Relaxed structures: BaCuTeO6

Films of BaCuTeO6 with (11-20) faces were cut to different thicknesses. Each has the bulk's composition, and bare surfaces. Indices refer to the conventional cell of the ordered crystal (P312). The in-plane lattice was held at the bulk's, and all atoms relaxed.

The (11-20) surface of BaCuTeO6 (P312), 5.1 Å film, relaxed in r2SCAN (VASP):
18
Lattice="5.7838 0 0 0 8.9024 0 0 0 17.5858" pbc="T T F"
O 4.51 2.416 6.733
O 3.837 6.102 6.803
O 4.312 8.747 7.246
Cu 3.281 1.373 7.357
O 1.966 0.173 7.728
Te 2.971 7.414 7.723
Ba 5.653 4.44 7.879
O 1.331 6.585 7.984
O 2.23 2.812 8.062
O 3.554 7.263 9.524
O 4.452 2.134 9.602
Ba 0.131 8.891 9.706
Te 2.813 2.963 9.863
O 3.818 4.624 9.858
Cu 2.502 5.824 10.229
O 1.472 4.296 10.34
O 1.947 1.65 10.783
O 1.273 6.867 10.853

The (11-20) surface of BaCuTeO6 (P312), 5.1 Å film, relaxed in PBEsol (VASP):
18
Lattice="5.724 0 0 0 8.9154 0 0 0 17.5858" pbc="T T F"
O 4.49 2.432 6.791
O 3.842 6.095 6.793
O 4.29 8.773 7.231
Cu 3.251 1.375 7.371
O 1.933 0.179 7.718
Te 2.949 7.414 7.703
Ba 5.593 4.445 7.91
O 1.288 6.593 7.933
O 2.196 2.813 8.06
O 3.528 7.271 9.525
O 4.436 2.135 9.653
Ba 0.131 8.903 9.676
Te 2.775 2.957 9.883
O 3.791 4.637 9.868
Cu 2.473 5.833 10.214
O 1.434 4.315 10.355
O 1.882 1.637 10.793
O 1.234 6.889 10.794

The (11-20) surface of BaCuTeO6 (P312), 7.7 Å film, relaxed in r2SCAN (VASP):
27
Lattice="5.7838 0 0 0 8.9024 0 0 0 20.1593" pbc="T T F"
O 3.772 6.244 6.418
O 3.841 2.672 6.659
O 3.994 8.896 6.894
Ba 5.578 4.484 7.395
Te 2.931 7.413 7.548
Cu 3.025 1.419 7.567
O 1.434 6.405 7.971
O 1.889 0.054 8.089
O 1.922 2.756 8.411
O 3.892 7.07 9.152
O 4.117 1.735 9.273
O 3.979 4.445 9.521
Te 2.892 2.939 10.08
Cu 2.892 5.803 10.08
Ba 0 8.704 10.08
O 1.805 4.445 10.639
O 1.666 1.735 10.886
O 1.891 7.07 11.007
O 3.862 2.756 11.749
O 3.894 0.054 12.071
O 4.349 6.405 12.188
Cu 2.759 1.419 12.592
Te 2.852 7.413 12.611
Ba 0.206 4.484 12.764
O 1.79 8.896 13.265
O 1.943 2.672 13.5
O 2.012 6.244 13.742

The (11-20) surface of BaCuTeO6 (P312), 7.7 Å film, relaxed in PBEsol (VASP):
27
Lattice="5.724 0 0 0 8.9154 0 0 0 20.1593" pbc="T T F"
O 3.777 6.23 6.42
O 3.783 2.691 6.681
O 3.938 0.003 6.843
Ba 5.502 4.485 7.422
Te 2.907 7.415 7.535
Cu 2.974 1.408 7.557
O 1.394 6.401 7.936
O 1.852 0.05 8.101
O 1.893 2.761 8.384
O 3.874 7.084 9.162
O 4.114 1.747 9.281
O 3.96 4.469 9.538
Te 2.862 2.94 10.08
Cu 2.862 5.82 10.08
Ba 0 8.734 10.08
O 1.764 4.469 10.621
O 1.61 1.747 10.878
O 1.85 7.084 10.997
O 3.831 2.761 11.775
O 3.872 0.05 12.058
O 4.33 6.401 12.223
Cu 2.75 1.408 12.602
Te 2.817 7.415 12.624
Ba 0.222 4.485 12.737
O 1.786 0.003 13.316
O 1.941 2.691 13.478
O 1.947 6.23 13.739

The (11-20) surface of BaCuTeO6 (P312), 10.3 Å film, relaxed in r2SCAN (VASP):
36
Lattice="5.7838 0 0 0 8.9024 0 0 0 22.7327" pbc="T T F"
O 3.619 6.255 6.376
O 4.022 2.618 6.631
O 4.046 8.885 6.947
Ba 5.526 4.582 7.434
Cu 3.078 1.459 7.526
Te 2.893 7.442 7.562
O 1.864 0.126 7.976
O 1.365 6.514 8.076
O 1.927 2.831 8.263
O 3.898 7.053 9.113
O 3.936 1.639 9.26
O 3.918 4.388 9.541
Te 2.72 2.925 10.026
Ba 0.058 8.646 9.989
Cu 2.934 5.803 10.175
O 1.734 4.477 10.627
O 1.457 1.816 10.835
O 2 7.115 11.092
O 3.784 2.664 11.641
O 4.327 6.267 11.897
O 4.05 0.025 12.106
Cu 2.85 1.352 12.558
Ba 5.726 4.195 12.744
Te 3.064 7.376 12.707
O 1.865 8.839 13.192
O 1.847 6.09 13.473
O 1.886 2.602 13.619
O 3.857 7.282 14.47
O 4.418 2.063 14.657
O 3.919 4.577 14.757
Te 2.89 2.991 15.171
Cu 2.705 5.91 15.207
Ba 0.258 0.131 15.298
O 1.737 4.434 15.786
O 1.762 7.069 16.102
O 2.165 1.804 16.357

The (11-20) surface of BaCuTeO6 (P312), 10.3 Å film, relaxed in PBEsol (VASP):
36
Lattice="5.724 0 0 0 8.9154 0 0 0 22.7327" pbc="T T F"
O 3.607 6.228 6.381
O 3.938 2.643 6.624
O 3.958 8.905 6.858
Ba 5.444 4.575 7.436
Cu 3.014 1.45 7.509
Te 2.854 7.444 7.546
O 1.824 0.124 8.014
O 1.308 6.512 8.043
O 1.889 2.836 8.262
O 3.876 7.073 9.112
O 3.949 1.651 9.25
O 3.925 4.414 9.559
Te 2.723 2.926 10.023
Ba 0.047 8.677 10.005
Cu 2.921 5.818 10.188
O 1.717 4.486 10.625
O 1.45 1.812 10.863
O 1.948 7.123 11.066
O 3.776 2.665 11.667
O 4.274 6.27 11.869
O 4.007 0.028 12.108
Cu 2.803 1.36 12.545
Ba 5.677 4.219 12.727
Te 3.001 7.384 12.71
O 1.799 8.871 13.174
O 1.775 6.109 13.483
O 1.848 2.615 13.62
O 3.835 7.294 14.471
O 4.416 2.055 14.69
O 3.9 4.581 14.718
Te 2.87 2.986 15.187
Cu 2.71 5.908 15.224
Ba 0.28 0.117 15.297
O 1.766 4.447 15.875
O 1.786 7.101 16.109
O 2.117 1.77 16.351
